Relaxed structures: ScInN2

Hydrostatic pressure was applied to ScInN2. The atoms and the lattice relaxed at each pressure.

ScInN2 (R-3m), relaxed in PBEsol (SIESTA):
{"group": "R-3m", "cell": {"a": 3.261, "c": 15.628}, "sites": [["In", "3a", 0, 0, 0], ["N", "6c", 0, 0, 0.245], ["Sc", "3b", 0, 0, 0.5]]}

ScInN2 (R-3m), at 2 GPa, relaxed in PBE (our DFT code):
{"group": "R-3m", "cell": {"a": 3.271, "c": 15.687}, "sites": [["In", "3a", 0, 0, 0], ["N", "6c", 0, 0, 0.2455], ["Sc", "3b", 0, 0, 0.5]]}

ScInN2 (R-3m), at 2 GPa, relaxed in r2SCAN (our DFT code):
{"group": "R-3m", "cell": {"a": 3.248, "c": 15.6}, "sites": [["In", "3a", 0, 0, 0], ["N", "6c", 0, 0, 0.2462], ["Sc", "3b", 0, 0, 0.5]]}

ScInN2 (R-3m), at 2 GPa, relaxed in PBEsol (SIESTA):
{"group": "R-3m", "cell": {"a": 3.251, "c": 15.568}, "sites": [["In", "3a", 0, 0, 0], ["N", "6c", 0, 0, 0.245], ["Sc", "3b", 0, 0, 0.5]]}

ScInN2 (R-3m), at 4 GPa, relaxed in PBE (our DFT code):
{"group": "R-3m", "cell": {"a": 3.26, "c": 15.628}, "sites": [["In", "3a", 0, 0, 0], ["N", "6c", 0, 0, 0.2455], ["Sc", "3b", 0, 0, 0.5]]}

ScInN2 (R-3m), at 4 GPa, relaxed in r2SCAN (our DFT code):
{"group": "R-3m", "cell": {"a": 3.238, "c": 15.547}, "sites": [["In", "3a", 0, 0, 0], ["N", "6c", 0, 0, 0.2462], ["Sc", "3b", 0, 0, 0.5]]}

ScInN2 (R-3m), at 4 GPa, relaxed in PBEsol (SIESTA):
{"group": "R-3m", "cell": {"a": 3.241, "c": 15.513}, "sites": [["In", "3a", 0, 0, 0], ["N", "6c", 0, 0, 0.245], ["Sc", "3b", 0, 0, 0.5]]}

ScInN2 (R-3m), at 6 GPa, relaxed in PBE (our DFT code):
{"group": "R-3m", "cell": {"a": 3.25, "c": 15.571}, "sites": [["In", "3a", 0, 0, 0], ["N", "6c", 0, 0, 0.2455], ["Sc", "3b", 0, 0, 0.5]]}

ScInN2 (R-3m), at 6 GPa, relaxed in r2SCAN (our DFT code):
{"group": "R-3m", "cell": {"a": 3.229, "c": 15.496}, "sites": [["In", "3a", 0, 0, 0], ["N", "6c", 0, 0, 0.2462], ["Sc", "3b", 0, 0, 0.5]]}

ScInN2 (R-3m), at 6 GPa, relaxed in PBEsol (SIESTA):
{"group": "R-3m", "cell": {"a": 3.231, "c": 15.458}, "sites": [["In", "3a", 0, 0, 0], ["N", "6c", 0, 0, 0.245], ["Sc", "3b", 0, 0, 0.5]]}

ScInN2 (R-3m), at 8 GPa, relaxed in PBE (our DFT code):
{"group": "R-3m", "cell": {"a": 3.24, "c": 15.517}, "sites": [["In", "3a", 0, 0, 0], ["N", "6c", 0, 0, 0.2455], ["Sc", "3b", 0, 0, 0.5]]}

ScInN2 (R-3m), at 8 GPa, relaxed in r2SCAN (our DFT code):
{"group": "R-3m", "cell": {"a": 3.22, "c": 15.448}, "sites": [["In", "3a", 0, 0, 0], ["N", "6c", 0, 0, 0.2462], ["Sc", "3b", 0, 0, 0.5]]}

ScInN2 (R-3m), at 8 GPa, relaxed in PBEsol (SIESTA):
{"group": "R-3m", "cell": {"a": 3.222, "c": 15.407}, "sites": [["In", "3a", 0, 0, 0], ["N", "6c", 0, 0, 0.245], ["Sc", "3b", 0, 0, 0.5]]}
